Computed properties of RbTlMg2F6 (P4/mmm)

RbTlMg2F6 was built from RbKHg2F6 (P4/mmm; itself made from KHgF3 by substitution) by replacing Hg by Mg, then replacing K by Tl.

The geometry is from PBEsol (VASP, 520 eV cutoff) under symmetry constraints. Single-point runs followed with the hybrid PBE0@PBE (GPAW). Values from the machine-learned potential PET-MAD-S 1.6 follow a separate relaxation.

Computing times, on virtual CPUs of a shared server
Method | k-points | One run
PBEsol (VASP) | 6×6×3 | not given
PBE0@PBE (GPAW) | 4×4×2 | 3.6 min on 2 CPUs
PET-MAD-S 1.6 | n/a | under 1 s on 1 CPU
One run is the wall time to compute the 10-atom cell from scratch, at fixed geometry with those k-points, plus any analysis of its bands, orbitals and charges, which differs between methods.

Spin-orbit coupling is left out of the properties listed below, though the crystal holds Tl.

The crystal is tetragonal (P4/mmm). Its primitive cell in extended XYZ format, in Å:
10
Lattice="-4.0609 0 0 0 -4.0609 0 0 0 8.1249" pbc="T T T"
F -2.03 -2.03 0
F 0 -2.03 2.049
F -2.03 0 2.049
F -2.03 -2.03 4.062
F 0 -2.03 6.076
F -2.03 0 6.076
Tl 0 0 0
Rb 0 0 4.062
Mg -2.03 -2.03 2.032
Mg -2.03 -2.03 6.093

Mg has 6 F at 2.03 Å.

Property | Method and value
Band gap (eV) | PBEsol gives 4.70, PBE0@PBE gives 6.62
Formation energy (eV/atom) | PBEsol gives −3.061, PET-MAD-S 1.6 gives −3.333
Volume per atom (Å³) | PBEsol gives 13.40, PET-MAD-S 1.6 gives 13.43
Bulk modulus (GPa) | PET-MAD-S 1.6 gives 72

In PBEsol the gap is direct; the valence edge is mainly Tl s and F p; the conduction edge is mainly Tl p and F p.

At 0 K, PET-MAD-S 1.6 finds no imaginary vibration in a supercell of 40 atoms.